Relaxed structures from a DFT study of Ge on Ta's site in LiTaO3 (R3c)

They can include metastable forms and reference structures, such as a clean host or a free molecule. Learned potentials proposed many of the starting structures, and made any amorphous part.

A periodic cell (GeLi38O114Ta37, charge +3), relaxed in r2SCAN:
190
Lattice="7.706 10.3812 4.6005 12.8434 -1.483 -4.6005 -5.1374 11.8642 -4.6005" pbc="T T T"
O 8.613 11.879 -7.593
O 8.376 8.963 -7.468
O 6.116 10.471 -7.507
Li 5.037 8.877 -6.994
Li 7.702 13.495 -6.953
Li 10.307 8.828 -6.936
Ge 7.782 10.531 -6.872
Ta 10.256 5.931 -6.182
Ta 2.576 10.355 -6.185
Ta 10.297 14.81 -6.187
O 11.683 9.126 -5.259
O 6.782 14.464 -5.277
O 12.168 3.009 -5.193
O 9.277 4.597 -5.206
O 6.811 5.712 -5.214
O 11.908 5.745 -5.197
O 4.612 7.53 -5.221
O 9.599 7.468 -5.21
O 1.587 9.055 -5.181
O 4.289 10.121 -5.24
O -0.909 10.179 -5.209
O 8.946 10.233 -5.202
O 7.094 11.473 -5.219
O 1.946 11.889 -5.212
O 12.172 11.945 -5.212
O 4.12 13.461 -5.195
O 9.253 13.492 -5.222
O 11.921 14.641 -5.201
O 9.627 16.351 -5.219
O 11.828 17.936 -5.201
Li 10.252 2.933 -4.6
Li 2.501 7.356 -4.596
Li 12.837 7.44 -4.579
Li 0.043 11.835 -4.607
Li 12.832 16.316 -4.572
O 7.647 10.322 -4.521
Li 5.087 11.81 -4.517
Li 10.255 11.918 -4.493
Li 7.798 7.237 -4.401
Ta -2.499 13.378 -3.975
Ta 10.259 -0.001 -3.926
Ta 7.71 4.419 -3.891
Ta 12.798 4.461 -3.886
Ta 0.002 8.902 -3.855
Ta 2.542 13.344 -3.871
Ta 12.843 13.361 -3.868
Ta 10.229 17.749 -3.854
Ta 15.392 17.793 -3.916
Ta 10.298 8.808 -3.83
Ta 4.936 8.894 -3.772
Ta 7.763 13.459 -3.823
O 6.163 7.637 -3.003
O 10.857 10.43 -2.97
O 6.076 13.089 -2.971
O 8.651 -0.238 -2.911
O 5.777 1.532 -2.927
O 10.923 1.486 -2.919
O 3.579 3.14 -2.923
O 8.717 3.083 -2.925
O 13.822 3.185 -2.86
O 6.062 4.244 -2.918
O 13.465 5.95 -2.863
O 3.2 6.023 -2.929
O 8.333 5.959 -2.918
O 11.259 7.539 -2.897
O 0.979 7.566 -2.889
O -1.648 8.682 -2.901
O 8.62 8.661 -2.92
O 13.722 8.675 -2.927
O 0.596 10.445 -2.896
O 5.726 10.411 -2.921
O 16.033 10.42 -2.921
O -1.659 12.044 -2.893
O 3.54 12.023 -2.901
O 13.838 12.027 -2.915
O 8.722 12.068 -2.921
O 0.873 13.137 -2.929
O 16.33 13.126 -2.913
O 11.204 13.151 -2.9
O -1.92 14.905 -2.946
O 3.193 14.866 -2.903
O 8.395 14.877 -2.85
O 13.499 14.9 -2.912
O 1 16.486 -2.921
O 6.114 16.452 -2.871
O 11.282 16.484 -2.884
O 16.409 16.505 -2.911
O 3.484 17.58 -2.926
O 8.625 17.617 -2.852
O 13.774 17.628 -2.906
O 10.89 19.311 -2.921
O 11.218 4.228 -2.834
O 3.378 8.75 -2.849
Li 7.694 10.398 -2.352
Li 7.673 1.429 -2.265
Li -0.04 5.929 -2.315
Li 15.404 5.906 -2.26
Li 5.135 5.954 -2.278
Li 12.811 10.388 -2.271
Li 5.13 14.807 -2.259
Li 15.424 14.818 -2.289
Li 0.015 14.86 -2.262
Li 7.703 19.299 -2.253
Li 10.253 5.898 -2.2
Li 2.48 10.443 -2.185
Li 10.31 14.845 -2.199
Ta 10.211 2.908 -1.581
Ta -0.004 2.989 -1.583
Ta 5.156 3 -1.604
Ta 7.699 7.41 -1.561
Ta 17.942 7.378 -1.575
Ta 15.392 11.849 -1.589
Ta -0.048 11.909 -1.585
Ta 5.117 11.872 -1.578
Ta 10.267 11.864 -1.572
Ta 2.576 16.313 -1.58
Ta 12.876 16.312 -1.579
Ta 7.674 16.353 -1.563
Ta 5.162 20.758 -1.583
Ta 2.508 7.364 -1.519
Ta 12.877 7.427 -1.543
Li 12.818 4.415 -0.832
O 1.663 2.794 -0.653
O 6.663 6.09 -0.654
O 1.928 0.066 -0.642
O 4.16 1.633 -0.629
O 6.787 2.751 -0.624
O 9.65 4.449 -0.596
O 4.481 4.492 -0.62
O 1.551 6.041 -0.586
O 11.825 6.092 -0.625
O 4.191 7.213 -0.625
O 9.331 7.181 -0.612
O 14.496 7.21 -0.595
O 1.886 8.921 -0.587
O 7.031 8.933 -0.615
O 12.186 8.937 -0.606
O 17.328 8.919 -0.607
O 9.265 10.53 -0.625
O 14.41 10.524 -0.616
O 19.545 10.538 -0.638
O 4.1 10.555 -0.611
O 1.575 11.632 -0.608
O 11.924 11.632 -0.637
O 17.054 11.633 -0.615
O 6.769 11.663 -0.626
O 4.489 13.406 -0.636
O 9.647 13.39 -0.595
O 14.763 13.382 -0.615
O 1.552 15.001 -0.62
O 6.691 14.998 -0.61
O 11.842 15.038 -0.602
O 4.2 16.118 -0.601
O 9.333 16.1 -0.604
O 1.926 17.86 -0.603
O 7.044 17.861 -0.592
O 4.143 19.469 -0.588
O 1.643 20.55 -0.64
Li 10.275 8.886 0.043
Li 12.821 13.338 0.017
Li 2.555 13.352 0.028
Li 7.691 13.369 0.026
Li 5.127 17.81 0.048
Li 2.577 4.446 0.054
Li 7.698 4.455 0.051
Li 5.11 8.887 0.052
Li 15.421 8.874 0.066
Ta 5.125 5.928 0.722
Ta 10.295 5.899 0.74
Ta 2.55 10.371 0.729
Ta 7.687 10.379 0.677
Ta 12.851 10.38 0.723
Ta 5.133 14.835 0.724
Ta 10.264 14.845 0.731
O 3.48 5.723 1.684
O 5.765 7.465 1.667
O 10.904 7.457 1.685
O 3.556 9.052 1.685
O 8.685 9.096 1.725
O 13.86 9.063 1.707
O 6.082 10.173 1.722
O 11.203 10.167 1.678
O 8.32 11.883 1.715
O 6.139 13.517 1.68
O 8.615 14.634 1.683
O 5.763 16.367 1.696
Li 10.267 11.865 2.248
Li 7.695 7.422 2.294
Li 5.138 11.862 2.295
Li 7.702 10.373 3.615

A periodic cell (GeLi38O114Ta37, atomic moments summing to 0.8 μB), relaxed in r2SCAN:
190
Lattice="7.706 10.3812 4.6005 12.8434 -1.483 -4.6005 -5.1374 11.8642 -4.6005" pbc="T T T"
Li 7.722 10.379 -9.135
O 8.316 9.006 -7.489
O 8.63 11.646 -7.497
O 6.199 10.556 -7.44
Li 5.095 8.913 -6.947
Li 10.237 8.929 -6.839
Li 7.695 13.317 -6.847
Ge 7.765 10.466 -6.297
Ta 10.278 5.927 -6.18
Ta 2.567 10.382 -6.184
Ta 10.284 14.833 -6.182
O 4.594 7.52 -5.259
O 9.278 10.158 -5.254
O 7.12 11.887 -5.265
O 12.194 3.014 -5.225
O 9.278 4.598 -5.228
O 6.803 5.719 -5.24
O 11.931 5.722 -5.232
O 9.63 7.442 -5.214
O 1.587 9.054 -5.216
O 6.853 9.121 -5.221
O 11.807 9.084 -5.244
O -0.91 10.174 -5.234
O 4.244 10.165 -5.242
O 1.932 11.91 -5.228
O 12.204 11.921 -5.231
O 4.137 13.501 -5.227
O 9.297 13.516 -5.216
O 6.78 14.615 -5.242
O 11.932 14.636 -5.227
O 9.631 16.367 -5.232
O 11.843 17.958 -5.228
Li 5.2 11.839 -4.654
Li 10.268 2.947 -4.564
Li 2.566 7.402 -4.583
Li 7.728 7.39 -4.583
Li 12.823 7.426 -4.565
Li 10.247 11.849 -4.586
Li 0.004 11.866 -4.574
Li 7.704 16.284 -4.569
Li 12.867 16.329 -4.581
Ta 7.708 4.447 -3.882
Ta 12.83 4.442 -3.871
Ta -0.008 8.883 -3.892
Ta 5.084 8.913 -3.857
Ta 10.227 8.936 -3.923
Ta -2.572 13.348 -3.874
Ta 2.582 13.349 -3.877
Ta 7.691 13.28 -3.936
Ta 12.843 13.337 -3.89
Ta 10.262 17.8 -3.895
Ta 15.433 17.848 -3.853
Ta 10.314 -0.02 -3.846
O 10.904 10.453 -2.952
O 6.044 13.12 -2.953
O 8.652 -0.213 -2.912
O 5.782 1.532 -2.926
O 10.924 1.541 -2.931
O 3.575 3.134 -2.929
O 8.708 3.119 -2.929
O 13.841 3.126 -2.919
O 6.06 4.244 -2.928
O 11.183 4.252 -2.923
O 3.213 6.004 -2.943
O 8.348 5.98 -2.927
O 13.476 5.982 -2.931
O 1.004 7.573 -2.92
O 6.141 7.593 -2.949
O 11.263 7.617 -2.939
O -1.647 8.692 -2.926
O 3.476 8.712 -2.919
O 8.608 8.698 -2.92
O 13.763 8.695 -2.935
O 0.636 10.424 -2.926
O 5.805 10.424 -2.937
O 16.061 10.426 -2.924
O -1.567 12.028 -2.932
O 3.559 12.011 -2.919
O 8.714 12.034 -2.911
O 13.853 12.03 -2.927
O 0.92 13.141 -2.934
O 16.339 13.134 -2.922
O 11.205 13.157 -2.917
O -1.92 14.885 -2.93
O 3.214 14.879 -2.925
O 8.319 14.867 -2.949
O 13.496 14.892 -2.935
O 1.006 16.482 -2.927
O 6.127 16.477 -2.926
O 11.278 16.494 -2.915
O 16.417 16.493 -2.916
O 3.486 17.598 -2.924
O 8.621 17.588 -2.935
O 13.77 17.615 -2.932
O 10.91 19.334 -2.94
Li 7.71 1.48 -2.267
Li -0.01 5.929 -2.266
Li 5.136 5.934 -2.277
Li 15.404 5.936 -2.27
Li 10.269 5.957 -2.279
Li 7.712 10.389 -2.275
Li 12.837 10.386 -2.285
Li 0.01 14.836 -2.275
Li 5.137 14.827 -2.285
Li 10.247 14.831 -2.298
Li 15.425 14.83 -2.275
Li 7.701 19.264 -2.265
Li 2.546 10.391 -2.249
Ta -0.002 2.964 -1.58
Ta 5.139 2.966 -1.58
Ta 10.267 2.972 -1.579
Ta 2.547 7.395 -1.564
Ta 7.699 7.423 -1.587
Ta 12.823 7.425 -1.6
Ta 17.989 7.414 -1.58
Ta 0.004 11.864 -1.597
Ta 5.137 11.871 -1.594
Ta 10.28 11.866 -1.586
Ta 15.428 11.86 -1.571
Ta 2.568 16.335 -1.571
Ta 7.711 16.279 -1.612
Ta 12.866 16.3 -1.609
Ta 5.146 20.775 -1.586
O 1.93 0.058 -0.628
O 4.131 1.649 -0.623
O 1.64 2.761 -0.613
O 6.786 2.757 -0.626
O 4.49 4.498 -0.626
O 9.619 4.498 -0.623
O 1.569 6.076 -0.616
O 6.689 6.094 -0.64
O 11.825 6.096 -0.638
O 4.212 7.215 -0.631
O 9.342 7.213 -0.627
O 14.477 7.211 -0.636
O 1.919 8.941 -0.624
O 7.055 8.947 -0.618
O 17.363 8.931 -0.588
O 12.195 8.952 -0.625
O 4.132 10.54 -0.634
O 9.272 10.548 -0.625
O 14.416 10.535 -0.623
O 19.557 10.535 -0.613
O 17.065 11.634 -0.612
O 1.643 11.655 -0.627
O 6.781 11.658 -0.629
O 11.931 11.657 -0.631
O 4.493 13.392 -0.631
O 9.644 13.403 -0.622
O 14.77 13.389 -0.623
O 1.569 14.999 -0.626
O 6.701 14.98 -0.627
O 11.857 15.026 -0.612
O 4.219 16.107 -0.623
O 9.358 16.096 -0.643
O 7.08 17.837 -0.635
O 1.942 17.86 -0.613
O 4.144 19.464 -0.602
O 1.659 20.56 -0.629
Li 2.573 4.439 0.048
Li 7.696 4.451 0.039
Li 5.135 8.902 0.035
Li 10.27 8.902 0.026
Li 15.422 8.895 0.032
Li 7.71 13.34 0.023
Li 2.566 13.353 0.037
Li 12.847 13.352 0.038
Li 5.143 17.797 0.023
Ta 5.137 5.936 0.713
Ta 10.271 5.938 0.714
Ta 2.574 10.382 0.717
Ta 7.703 10.384 0.719
Ta 12.849 10.383 0.711
Ta 5.14 14.83 0.715
Ta 10.272 14.835 0.716
O 3.488 5.733 1.668
O 5.785 7.466 1.673
O 10.915 7.467 1.675
O 3.575 9.063 1.681
O 8.711 9.065 1.677
O 13.853 9.062 1.682
O 6.057 10.183 1.68
O 11.201 10.18 1.675
O 8.351 11.919 1.673
O 6.141 13.506 1.68
O 8.632 14.63 1.683
O 5.782 16.36 1.669
Li 10.277 11.869 2.336
Li 7.705 7.422 2.352
Li 5.139 11.867 2.353

A periodic cell (GeLi38O114Ta37, charge +2, atomic moments summing to 0.9 μB), relaxed in r2SCAN:
190
Lattice="7.706 10.3812 4.6005 12.8434 -1.483 -4.6005 -5.1374 11.8642 -4.6005" pbc="T T T"
O 8.599 11.801 -7.582
O 8.272 9.127 -7.526
O 5.994 10.504 -7.524
Li 5.016 8.869 -6.98
Li 10.24 8.874 -6.957
Li 7.684 13.453 -6.862
Ge 7.534 10.71 -6.678
Ta 10.282 5.938 -6.169
Ta 2.57 10.38 -6.177
Ta 10.282 14.838 -6.183
O 7.066 11.937 -5.379
O 4.299 10.138 -5.251
O 12.186 3.022 -5.21
O 9.265 4.616 -5.22
O 6.812 5.74 -5.21
O 11.934 5.731 -5.212
O 4.613 7.541 -5.221
O 9.659 7.47 -5.172
O 1.597 9.057 -5.19
O 11.751 9.106 -5.197
O 7.861 9.564 -5.156
O -0.904 10.173 -5.219
O 1.945 11.897 -5.204
O 12.185 11.938 -5.214
O 4.125 13.5 -5.2
O 9.297 13.511 -5.222
O 6.782 14.619 -5.246
O 11.93 14.648 -5.21
O 9.638 16.364 -5.211
O 11.85 17.954 -5.202
O 9.116 10.059 -5.039
Li 10.269 2.991 -4.569
Li 2.518 7.359 -4.598
Li 12.874 7.402 -4.565
Li 0.034 11.844 -4.576
Li 5.186 11.843 -4.635
Li 12.867 16.337 -4.564
Li 10.325 11.997 -4.457
Li 7.707 16.274 -4.547
Li 7.814 7.308 -4.425
Ta 10.195 0.072 -3.945
Ta 7.708 4.433 -3.874
Ta -0.002 8.884 -3.877
Ta 7.692 13.285 -3.945
Ta -2.52 13.38 -3.926
Ta 2.567 13.352 -3.855
Ta 12.844 13.378 -3.887
Ta 10.274 17.767 -3.86
Ta 15.407 17.885 -3.854
Ta 12.811 4.449 -3.843
Ta 10.373 8.771 -3.754
Ta 4.954 8.909 -3.778
O 6.178 7.65 -2.999
O 5.798 10.413 -2.966
O 8.727 11.992 -2.967
O 6.046 13.085 -2.974
O 8.599 -0.195 -2.925
O 5.771 1.53 -2.921
O 10.897 1.533 -2.936
O 3.569 3.135 -2.92
O 8.699 3.112 -2.916
O 13.842 3.137 -2.902
O 6.053 4.245 -2.916
O 11.169 4.242 -2.908
O 3.2 6.022 -2.944
O 8.336 5.974 -2.915
O 13.503 5.959 -2.89
O 11.297 7.444 -2.853
O 0.99 7.564 -2.899
O -1.65 8.691 -2.916
O 8.685 8.66 -2.854
O 13.737 8.666 -2.919
O 3.395 8.755 -2.861
O 0.596 10.431 -2.899
O 10.921 10.406 -2.929
O 16.033 10.429 -2.926
O -1.639 12.034 -2.884
O 3.539 12.01 -2.901
O 13.83 12.03 -2.924
O 0.892 13.131 -2.918
O 11.196 13.14 -2.925
O 16.316 13.139 -2.931
O 8.302 14.834 -2.946
O -1.906 14.899 -2.936
O 3.193 14.879 -2.9
O 13.503 14.905 -2.91
O 1.003 16.5 -2.91
O 6.117 16.454 -2.901
O 11.294 16.486 -2.881
O 16.411 16.575 -2.877
O 3.482 17.599 -2.901
O 8.623 17.565 -2.92
O 13.77 17.644 -2.895
O 10.892 19.327 -2.917
Li -0.035 5.924 -2.263
Li 15.419 5.919 -2.259
Li 5.136 5.952 -2.282
Li 7.708 10.362 -2.273
Li 12.843 10.368 -2.256
Li 5.131 14.803 -2.277
Li 10.248 14.822 -2.276
Li 0.016 14.85 -2.269
Li 15.44 14.86 -2.274
Li 7.711 19.256 -2.255
Li 7.683 1.481 -2.24
Li 10.244 5.873 -2.196
Li 2.486 10.431 -2.191
Ta -0.012 2.984 -1.576
Ta 5.145 2.99 -1.587
Ta 10.254 2.954 -1.56
Ta 7.705 7.417 -1.553
Ta 17.95 7.416 -1.585
Ta -0.034 11.887 -1.582
Ta 5.128 11.86 -1.591
Ta 10.27 11.859 -1.571
Ta 15.36 11.879 -1.608
Ta 7.692 16.277 -1.593
Ta 12.88 16.305 -1.568
Ta 2.565 16.354 -1.556
Ta 5.16 20.769 -1.583
Ta 2.511 7.362 -1.524
Ta 12.889 7.38 -1.518
O 1.947 0.081 -0.651
O 1.642 20.562 -0.655
O 4.151 1.639 -0.606
O 6.777 2.749 -0.616
O 1.647 2.776 -0.637
O 4.48 4.494 -0.616
O 9.622 4.497 -0.612
O 1.554 6.046 -0.591
O 6.674 6.088 -0.646
O 11.863 6.076 -0.564
O 4.204 7.212 -0.642
O 9.344 7.195 -0.597
O 14.533 7.21 -0.601
O 1.901 8.923 -0.599
O 7.042 8.94 -0.614
O 12.21 8.922 -0.608
O 17.313 8.955 -0.63
O 4.112 10.543 -0.624
O 9.265 10.541 -0.62
O 14.407 10.538 -0.622
O 19.53 10.55 -0.621
O 1.599 11.638 -0.613
O 6.776 11.649 -0.637
O 11.919 11.637 -0.632
O 17.037 11.687 -0.636
O 4.499 13.393 -0.636
O 9.642 13.391 -0.618
O 14.749 13.401 -0.622
O 1.557 15.01 -0.614
O 6.691 14.976 -0.612
O 11.858 15.032 -0.59
O 4.209 16.12 -0.606
O 9.352 16.072 -0.646
O 7.081 17.831 -0.619
O 1.95 17.883 -0.577
O 4.142 19.5 -0.565
Li 7.69 4.446 0.047
Li 5.118 8.9 0.046
Li 10.278 8.896 0.045
Li 2.561 13.345 0.008
Li 7.694 13.34 0.03
Li 12.826 13.342 0.041
Li 5.134 17.816 0.042
Li 2.562 4.44 0.059
Li 15.41 8.89 0.054
Ta 5.13 5.939 0.72
Ta 10.272 5.923 0.743
Ta 2.547 10.377 0.729
Ta 7.693 10.382 0.719
Ta 12.851 10.378 0.725
Ta 5.125 14.835 0.721
Ta 10.265 14.837 0.729
O 3.482 5.736 1.676
O 5.764 7.477 1.666
O 10.912 7.459 1.699
O 3.556 9.053 1.682
O 8.701 9.075 1.697
O 13.852 9.057 1.709
O 6.049 10.183 1.683
O 11.196 10.173 1.668
O 8.328 11.914 1.683
O 6.129 13.519 1.685
O 8.618 14.637 1.681
O 5.754 16.372 1.689
Li 5.125 11.87 2.27
Li 10.254 11.854 2.305
Li 7.678 7.448 2.36
Li 7.724 10.385 4.235

A periodic cell (GeLi38O114Ta37, charge -3), relaxed in r2SCAN:
190
Lattice="7.706 10.3812 4.6005 12.8434 -1.483 -4.6005 -5.1374 11.8642 -4.6005" pbc="T T T"
Li 7.704 10.393 -8.936
O 8.472 8.871 -7.635
O 6.016 10.469 -7.647
O 8.63 11.797 -7.647
Li 5.231 8.906 -6.825
Li 10.224 8.973 -6.822
Li 7.669 13.261 -6.829
Ta 10.265 5.941 -6.185
Ta 2.584 10.382 -6.185
Ta 10.269 14.814 -6.185
Ge 7.708 10.374 -6.084
O 12.205 3.006 -5.227
O 9.268 4.605 -5.225
O 6.768 5.719 -5.222
O 11.917 5.71 -5.228
O 4.411 7.421 -5.197
O 9.634 7.442 -5.196
O 6.613 8.866 -5.162
O 11.917 9.005 -5.197
O 1.558 9.068 -5.227
O -0.928 10.173 -5.226
O 4.202 10.179 -5.199
O 9.562 10.183 -5.165
O 1.926 11.916 -5.226
O 12.212 11.897 -5.222
O 6.939 12.087 -5.158
O 4.141 13.523 -5.222
O 9.285 13.515 -5.198
O 11.926 14.619 -5.226
O 6.793 14.717 -5.195
O 9.645 16.362 -5.228
O 11.844 17.963 -5.225
Li 10.281 2.961 -4.556
Li 7.704 7.399 -4.576
Li -0.004 11.858 -4.555
Li 5.126 11.87 -4.576
Li 10.286 11.864 -4.576
Li 12.845 16.317 -4.555
Li 2.55 7.431 -4.541
Li 12.838 7.387 -4.542
Li 7.733 16.321 -4.54
Ta 10.276 -0.021 -3.87
Ta 7.706 4.445 -3.883
Ta 12.865 4.443 -3.892
Ta -0.015 8.879 -3.891
Ta 5.201 8.893 -3.904
Ta 10.246 8.95 -3.902
Ta 2.568 13.347 -3.882
Ta 7.67 13.293 -3.904
Ta 12.844 13.346 -3.883
Ta -2.585 13.353 -3.87
Ta 10.267 17.816 -3.89
Ta 15.428 17.809 -3.868
O 8.593 -0.189 -2.932
O 5.803 1.535 -2.928
O 10.913 1.539 -2.912
O 3.581 3.121 -2.935
O 8.704 3.135 -2.922
O 13.848 3.116 -2.92
O 6.055 4.249 -2.93
O 11.199 4.245 -2.937
O 3.208 5.953 -2.903
O 8.345 5.985 -2.927
O 13.507 5.968 -2.924
O 0.985 7.563 -2.923
O 11.319 7.558 -2.922
O -1.656 8.693 -2.919
O 3.457 8.662 -2.923
O 8.615 8.695 -2.91
O 13.789 8.697 -2.903
O 0.647 10.423 -2.938
O 5.792 10.435 -2.911
O 16.055 10.438 -2.936
O -1.553 12.024 -2.911
O 3.581 12.024 -2.926
O 8.711 12.011 -2.911
O 13.841 12.016 -2.93
O 0.933 13.139 -2.922
O 11.193 13.132 -2.926
O 16.318 13.155 -2.927
O -1.89 14.897 -2.933
O 3.222 14.876 -2.931
O 8.345 14.922 -2.922
O 13.481 14.867 -2.923
O 16.415 16.433 -2.932
O 0.997 16.451 -2.927
O 6.121 16.49 -2.902
O 11.272 16.472 -2.936
O 3.481 17.583 -2.935
O 8.626 17.611 -2.924
O 13.76 17.577 -2.912
O 10.925 19.332 -2.921
O 6.098 7.55 -2.838
O 10.96 10.403 -2.84
O 6.06 13.19 -2.834
Li 7.719 1.491 -2.262
Li 0.002 5.924 -2.26
Li 10.279 5.941 -2.285
Li 15.416 5.936 -2.259
Li 2.577 10.368 -2.286
Li 7.706 10.381 -2.269
Li 0.002 14.812 -2.262
Li 10.262 14.827 -2.285
Li 15.396 14.834 -2.263
Li 7.698 19.278 -2.259
Li 5.125 5.915 -2.244
Li 12.861 10.376 -2.244
Li 5.13 14.847 -2.242
Ta 0.017 2.956 -1.573
Ta 5.14 2.959 -1.58
Ta 10.31 2.967 -1.577
Ta 2.59 7.441 -1.604
Ta 7.694 7.413 -1.582
Ta 12.81 7.417 -1.604
Ta 17.981 7.431 -1.572
Ta -0.013 11.83 -1.577
Ta 5.144 11.873 -1.582
Ta 10.28 11.852 -1.582
Ta 15.417 11.867 -1.58
Ta 2.563 16.313 -1.579
Ta 7.721 16.279 -1.604
Ta 12.824 16.339 -1.577
Ta 5.123 20.751 -1.573
O 4.162 1.632 -0.651
O 1.694 2.784 -0.682
O 17.292 8.971 -0.683
O 17.055 11.684 -0.652
O 1.905 17.824 -0.651
O 4.135 19.388 -0.678
O 1.942 0.046 -0.634
O 6.796 2.766 -0.626
O 4.5 4.501 -0.631
O 9.624 4.511 -0.639
O 1.561 6.092 -0.632
O 6.72 6.08 -0.598
O 11.849 6.083 -0.613
O 4.214 7.199 -0.611
O 9.356 7.215 -0.625
O 14.494 7.201 -0.633
O 1.915 8.943 -0.615
O 7.061 8.945 -0.609
O 12.208 8.946 -0.613
O 4.141 10.535 -0.624
O 9.273 10.538 -0.609
O 14.402 10.543 -0.63
O 19.54 10.554 -0.633
O 1.665 11.655 -0.637
O 6.787 11.656 -0.609
O 11.923 11.675 -0.6
O 4.475 13.384 -0.599
O 9.623 13.392 -0.625
O 14.756 13.398 -0.626
O 1.568 14.976 -0.625
O 6.698 14.995 -0.611
O 11.832 14.975 -0.637
O 4.218 16.097 -0.631
O 9.358 16.117 -0.613
O 7.066 17.848 -0.632
O 1.64 20.54 -0.632
Li 7.718 4.442 0.037
Li 2.582 4.458 0.023
Li 5.134 8.893 0.039
Li 10.28 8.894 0.039
Li 15.397 8.902 0.023
Li 2.559 13.338 0.037
Li 7.705 13.35 0.039
Li 12.842 13.357 0.036
Li 5.14 17.778 0.023
Ta 5.14 5.93 0.728
Ta 10.27 5.932 0.712
Ta 2.572 10.382 0.711
Ta 7.706 10.379 0.725
Ta 12.842 10.383 0.727
Ta 5.134 14.826 0.728
Ta 10.276 14.825 0.711
O 3.492 5.732 1.68
O 5.785 7.464 1.672
O 10.921 7.472 1.657
O 3.58 9.049 1.658
O 8.704 9.05 1.678
O 13.838 9.055 1.68
O 6.057 10.181 1.677
O 11.193 10.175 1.672
O 8.359 11.908 1.676
O 6.141 13.502 1.672
O 8.617 14.619 1.657
O 5.788 16.354 1.679
Li 5.131 11.871 2.349
Li 10.286 11.864 2.349
Li 7.701 7.402 2.35

A periodic cell (GeLi16O48Ta15, charge +3), relaxed in r2SCAN:
80
Lattice="5.1374 -8.8982 0 -5.1374 -8.8982 0 -5.1374 -2.9661 -9.201" pbc="T T T"
Li -7.659 -16.26 -9.155
Li -5.059 -11.959 -9.164
Li -2.759 -16.409 -9.142
Ta -5.288 -6.24 -8.731
Ta -7.493 -10.406 -8.57
Ta -5.126 -14.843 -8.503
Ta -2.596 -10.325 -8.54
O -1.532 -11.786 -7.578
O -4.107 -16.161 -7.536
O -6.771 -15.063 -7.545
O -1.603 -15.029 -7.502
O -4.488 -13.313 -7.533
O -6.627 -11.728 -7.515
O -4.18 -10.593 -7.524
O -7.046 -8.874 -7.523
O -1.932 -8.855 -7.522
O -4.155 -7.227 -7.548
O -4.061 -19.666 -7.335
Li -2.644 -13.473 -7.026
Li -7.463 -13.39 -6.845
Li -5.114 -8.906 -6.788
Li -0.022 -8.825 -6.786
O -4.04 -3.115 -6.542
Ta -2.574 -16.324 -6.178
Ta -5.07 -11.863 -6.171
Ta -2.581 -7.396 -6.21
Ge -0.762 -11.786 -6.02
O -3.215 -5.754 -5.343
O -3.624 -17.633 -5.24
O -3.221 -14.788 -5.221
O -0.972 -13.264 -5.161
O -6.106 -13.174 -5.217
O -3.385 -12.058 -5.245
O -5.711 -10.34 -5.212
O -0.839 -10.269 -5.214
O -3.594 -8.675 -5.223
O -6.082 -7.635 -5.198
O -0.959 -7.619 -5.213
O -3.451 -2.911 -5.193
Li -5.142 -14.848 -4.806
Li -7.619 -10.248 -4.582
Li -5.101 -5.941 -4.633
Li -2.691 -10.293 -4.441
Ta -2.57 -13.39 -3.857
Ta -0.027 -8.957 -3.896
Ta -5.133 -8.87 -3.876
Ta -2.553 -4.513 -3.889
O -1.966 -2.922 -2.988
O -1.637 -18.042 -2.923
O -1.58 -14.694 -2.896
O 0.953 -13.586 -2.912
O -4.259 -13.538 -2.907
O -1.97 -11.857 -2.872
O -4.104 -10.195 -2.922
O 0.98 -10.222 -2.906
O -1.643 -9.112 -2.874
O -4.476 -7.352 -2.918
O 0.698 -7.411 -2.943
O -1.575 -5.832 -2.949
Li -5.158 -11.794 -2.642
Li -2.482 -16.386 -2.31
Li -0.011 -11.895 -2.275
Li -2.598 -7.466 -2.344
Ta 0.079 -6.041 -1.75
Ta 0.003 -14.841 -1.58
Ta 2.559 -10.409 -1.592
Ta -2.573 -10.395 -1.547
O -0.936 -7.335 -0.67
O -0.817 -4.576 -0.652
O -1.026 -16.166 -0.637
O -0.626 -13.307 -0.633
O 1.577 -11.732 -0.629
O -0.917 -10.608 -0.617
O 1.957 -8.865 -0.627
O 1.626 -6.115 -0.616
O -0.923 -1.738 -0.584
O -3.62 -11.674 -0.524
O -3.223 -8.891 -0.543
O -3.545 -6.239 -0.51
Li -0.054 -17.779 -0.139
